Relaxed structures: NbWCN

The amount of Ti in NbWCN was varied, by putting it in place of one Nb atom (site 3 of 3) in cells of 36 and 24 atoms. In each cell the atoms and the lattice relaxed.

NbWCN (P3m1), relaxed in PBE (VASP):
{"group": "P3m1", "cell": {"a": 2.963, "c": 17.223}, "sites": [["C", "1b", "1/3", "2/3", 0.3296], ["C", "1b", "1/3", "2/3", 0.5015], ["C", "1b", "1/3", "2/3", 0.6759], ["N", "1b", "1/3", "2/3", 0.1575], ["N", "1b", "1/3", "2/3", 0.8374], ["N", "1b", "1/3", "2/3", 0.9981], ["Nb", "1c", "2/3", "1/3", 0.2492], ["Nb", "1c", "2/3", "1/3", 0.4167], ["Nb", "1c", "2/3", "1/3", 0.5838], ["W", "1c", "2/3", "1/3", 0.0808], ["W", "1c", "2/3", "1/3", 0.7521], ["W", "1c", "2/3", "1/3", 0.9174]]}

Ti substituting for Nb (site 3 of 3) in NbWCN (P3m1), 11.1% Ti, relaxed in PBE (VASP):
{"group": "P31m", "cell": {"a": 5.128, "c": 17.174}, "sites": [["C", "3c", 0, 0.3329, 0.3251], ["C", "3c", 0, 0.3334, 0.6698], ["C", "3c", 0, 0.3335, 0.4976], ["N", "3c", 0, 0.3331, 0.8423], ["N", "3c", 0, 0.3332, 0.0022], ["N", "3c", 0, 0.3333, 0.1631], ["Nb", "1a", 0, 0, 0.5812], ["Nb", "1a", 0, 0, 0.7498], ["Nb", "2b", "1/3", "2/3", 0.4165], ["Nb", "2b", "1/3", "2/3", 0.5828], ["Nb", "2b", "1/3", "2/3", 0.7502], ["Ti", "1a", 0, 0, 0.4161], ["W", "1a", 0, 0, 0.0832], ["W", "1a", 0, 0, 0.2497], ["W", "1a", 0, 0, 0.9192], ["W", "2b", "1/3", "2/3", 0.083], ["W", "2b", "1/3", "2/3", 0.2487], ["W", "2b", "1/3", "2/3", 0.9192]]}

Ti substituting for Nb (site 3 of 3) in NbWCN (P3m1), 16.7% Ti, spin-polarized, relaxed in PBE (VASP):
24
Lattice="2.9601 0 0 -1.4801 2.5635 0 0 0 34.3047" pbc="T T T"
N 0 1.709 0
W 1.48 0.855 1.426
N 0 1.709 2.747
Nb 1.48 0.855 4.332
C 0 1.709 5.706
Nb 1.48 0.855 7.211
C 0 1.709 8.658
Ti 1.48 0.855 9.995
C 0 1.709 11.539
W 1.48 0.855 12.826
N 0 1.709 14.315
W 1.48 0.855 15.684
N 0 1.709 17.079
W 1.48 0.855 18.501
N 0 1.709 19.821
Nb 1.48 0.855 21.403
C 0 1.709 22.788
Nb 1.48 0.855 24.287
C 0 1.709 25.75
Nb 1.48 0.855 27.167
C 0 1.709 28.753
W 1.48 0.855 30.067
N 0 1.709 31.536
W 1.48 0.855 32.915
